Relaxed structures: MnAu2Sn6

Films of MnAu2Sn6 were cut with (100) or (110) faces. Each has the bulk's composition, and bare surfaces. Indices refer to the conventional cell of the ordered crystal (Immm). On the cubic axes of the simpler crystal in which Mn and Au aren't told apart, (100) is of the type {110} and (110) is of the type {111}. The in-plane lattice was held at the bulk's, and all atoms relaxed.

The (100) surface of MnAu2Sn6 (Immm), 9.0 Å film, spin-polarized, relaxed in r2SCAN:
36
Lattice="14.8537 0 0 0 6.6208 0 0 0 19.733" pbc="T T F"
Sn 4.894 1.751 6.422
Sn 9.96 1.751 6.422
Sn 4.894 4.869 6.422
Sn 9.96 4.869 6.422
Mn 7.427 3.31 6.519
Sn 0 1.63 6.615
Sn 0 4.99 6.615
Au 2.517 3.31 6.745
Au 12.336 3.31 6.745
Sn 7.427 1.485 8.588
Sn 7.427 5.136 8.588
Au 4.75 0 8.72
Au 10.103 0 8.72
Sn 2.308 1.541 8.864
Sn 12.545 1.541 8.864
Sn 2.308 5.08 8.864
Sn 12.545 5.08 8.864
Mn 0 0 9.02
Mn 7.427 3.31 10.713
Sn 5.119 1.769 10.869
Sn 9.735 1.769 10.869
Sn 5.119 4.851 10.869
Sn 9.735 4.851 10.869
Au 2.676 3.31 11.013
Au 12.177 3.31 11.013
Sn 0 1.826 11.145
Sn 0 4.795 11.145
Au 4.909 0 12.988
Au 9.944 0 12.988
Sn 7.427 1.68 13.119
Sn 7.427 4.941 13.119
Mn 0 0 13.214
Sn 2.533 1.559 13.311
Sn 12.321 1.559 13.311
Sn 2.533 5.062 13.311
Sn 12.321 5.062 13.311

The (100) surface of MnAu2Sn6 (Immm), 9.0 Å film, spin-polarized, relaxed in PBEsol:
36
Lattice="14.266 0 0 0 6.5707 0 0 0 19.733" pbc="T T F"
Sn 4.794 1.704 6.401
Sn 9.473 1.704 6.401
Sn 4.794 4.867 6.401
Sn 9.473 4.867 6.401
Sn 0 1.585 6.555
Mn 7.133 3.285 6.567
Sn 0 4.986 6.555
Au 2.433 3.285 6.655
Au 11.833 3.285 6.655
Au 4.663 0 8.744
Au 9.603 0 8.744
Sn 7.133 1.602 8.659
Sn 7.133 4.968 8.659
Sn 2.231 1.534 8.789
Sn 12.035 1.534 8.789
Sn 2.231 5.036 8.789
Sn 12.035 5.036 8.789
Mn 0 0 8.936
Mn 7.133 3.285 10.797
Sn 4.902 1.751 10.944
Sn 9.364 1.751 10.944
Sn 4.902 4.82 10.944
Sn 9.364 4.82 10.944
Au 2.47 3.285 10.989
Au 11.796 3.285 10.989
Sn 0 1.683 11.074
Sn 0 4.888 11.074
Au 4.7 0 13.078
Au 9.566 0 13.078
Mn 0 0 13.166
Sn 7.133 1.701 13.178
Sn 7.133 4.87 13.178
Sn 2.339 1.582 13.332
Sn 11.927 1.582 13.332
Sn 2.339 4.989 13.332
Sn 11.927 4.989 13.332

The (110) surface of MnAu2Sn6 (Immm), 11.1 Å film, spin-polarized, relaxed in r2SCAN:
27
Lattice="8.4347 0.1345 0 -3.9062 6.9827 0 0 0 22.302" pbc="T T F"
Sn 4.294 2.414 6.496
Sn 0.224 4.722 6.496
Sn -3.875 6.927 6.52
Au 2.84 0.103 7.481
Mn -1.305 2.334 7.494
Au 2.955 4.751 7.481
Sn 5.627 0.17 8.261
Sn 1.439 2.412 8.261
Sn -2.621 4.684 8.257
Sn -1.139 2.036 10.333
Sn 3.248 4.515 10.311
Sn -1.019 6.712 10.311
Au 1.746 2.186 11.151
Mn -2.468 4.412 11.151
Au 1.752 6.773 11.151
Sn 4.517 2.247 11.991
Sn 0.25 4.444 11.991
Sn -3.798 6.789 11.969
Sn 1.778 1.806 14.041
Sn -2.316 4.14 14.045
Sn 2.059 6.547 14.041
Au 4.564 1.873 14.821
Au 0.544 4.208 14.821
Mn -3.631 6.491 14.807
Sn -1.061 1.897 15.782
Sn 3.274 4.237 15.806
Sn -0.796 6.545 15.806

The (110) surface of MnAu2Sn6 (Immm), 11.1 Å film, spin-polarized, relaxed in PBEsol:
27
Lattice="8.1712 0.0037 0 -3.8921 6.9575 0 0 0 22.302" pbc="T T F"
Sn 4.352 2.171 6.516
Sn 0.152 4.389 6.516
Sn -3.809 6.808 6.528
Au 2.927 4.46 7.439
Au -1.054 6.801 7.439
Mn -1.19 2.127 7.537
Sn 1.449 2.155 8.274
Sn 1.684 6.854 8.274
Sn -2.467 4.409 8.362
Sn -1.177 2.103 10.252
Sn 3.107 4.415 10.286
Sn -1.109 6.624 10.286
Au 1.618 2.11 11.151
Mn -2.459 4.396 11.151
Au 1.634 6.686 11.151
Sn 4.362 2.172 12.016
Sn 0.145 4.381 12.016
Sn -3.742 6.689 12.05
Sn -2.452 4.383 13.94
Sn 1.568 1.942 14.028
Sn 1.803 6.641 14.028
Mn -3.729 6.666 14.765
Au 4.306 1.996 14.863
Au 0.325 4.336 14.863
Sn -1.11 1.984 15.774
Sn 3.101 4.408 15.786
Sn -1.099 6.626 15.786
